RuCoAl (Cmcm)

The starting structure is that of RuAl2 (I4/mmm), with 1/2 of the Al replaced by Co in one ordered arrangement.

The geometry is from PBEsol (GPAW, 650 eV cutoff) under symmetry constraints. Values from the machine-learned potential PET-OMat-S follow a separate relaxation.

Computing times, on virtual CPUs of a shared server
Method | k-points | One run
PBEsol (GPAW) | 10×10×9 | 4 min on 8 CPUs
PET-OMat-S | n/a | under 1 s on 1 CPU
One run is the wall time to compute the 6-atom cell from scratch, at fixed geometry with those k-points, plus any analysis of its bands, orbitals and charges, which differs between methods.

The density of states is a broadened average over interpolated bands, and can be 20% or more from the value at the Fermi level itself. Bulk RuCoAl was computed with parallel spins. At its relaxed geometry under PBEsol, the lower of two antiparallel starts ends about 25 meV per magnetic atom higher, and no other order was tried.

The crystal is orthorhombic (Cmcm). Its primitive cell in extended XYZ format, in Å:
6
Lattice="2.091 -4.2528 0 2.091 4.2528 0 0 0 4.243" pbc="T T T"
Al 2.091 0.784 3.182
Al 2.091 -0.784 1.061
Co 2.091 3.681 3.182
Co 2.091 -3.681 1.061
Ru 2.091 -2.06 3.182
Ru 2.091 2.06 1.061

At 0 K, PET-OMat-S finds no imaginary vibration in a supercell of 48 atoms.

Property | Method and value
Formation energy (eV/atom) | PBEsol gives −0.161, PET-OMat-S gives −0.200
Spin moment per atom (μB) | PBEsol gives 0.64
Volume per atom (Å³) | PBEsol gives 12.58, PET-OMat-S gives 13.02
Bulk modulus (GPa) | PET-OMat-S gives 182
Density of states at E_F (states/eV per atom) | PBEsol gives 0.93

It has no band gap in PBEsol, and the states at the Fermi level are mainly Co d and Ru d.